Relaxed structures: In2GaAlP4

The amount of C in In2GaAlP4 was varied, by putting it in place of one P atom (site 4 of 8) in cells of 32 and 16 atoms. In each cell the atoms and the lattice relaxed.

C substituting for P (site 4 of 8) in In2GaAlP4 (Cm), 6.25% C, relaxed in PBEsol:
32
Lattice="-0.0006 7.8273 0.0005 -0.6205 -3.9131 6.8881 12.9959 -1.9578 -0.0311" pbc="T T T"
Ga 12.882 1.954 0.034
Ga 12.763 5.87 0.018
P 2.14 0.003 0.355
P 2.224 3.911 0.364
P 11.889 0.03 0.999
Al 9.487 0.257 0.961
Al 9.49 3.656 0.962
P 11.899 3.881 1.008
Ga 6.424 -1.954 1.713
Ga 6.737 1.954 1.693
P 8.776 -1.957 1.782
C 8.75 1.956 1.787
Al 3.133 0.016 2.514
Al 3.162 3.897 2.532
P 5.52 0.053 2.606
P 5.54 3.861 2.612
In -0.214 1.971 3.394
In -0.168 5.855 3.396
P 2.364 -1.96 3.581
P 2.303 1.959 3.573
In 9.307 1.957 3.957
In 9.368 -1.959 4.236
P 11.867 -1.965 4.607
P 11.779 1.964 4.581
In 6.016 -0.012 5.085
In 6.031 3.927 5.088
P 8.49 -3.955 5.488
P 8.483 0.039 5.486
In 2.646 -1.971 6.1
In 2.604 1.972 6.078
P 5.14 -1.961 6.409
P 5.089 1.962 6.359

C substituting for P (site 4 of 8) in In2GaAlP4 (Cm), 12.5% C, relaxed in PBEsol:
16
Lattice="0 3.8311 0 0.6238 0 -6.8411 -12.9478 -1.9156 0.0408" pbc="T T T"
Ga 0.388 0 -6.778
P -10.196 1.916 -6.442
P -0.548 1.916 -5.783
Al -2.988 1.916 -5.72
Ga -5.596 0 -5.106
C -3.599 0 -5.047
Al -9.149 1.916 -4.326
P -6.768 1.916 -4.251
In -12.493 0 -3.435
P -9.978 0 -3.245
In -3.078 0 -2.875
P -0.596 0 -2.25
In -6.293 1.916 -1.776
P -3.845 1.916 -1.339
In -9.695 0 -0.748
P -7.215 0 -0.433
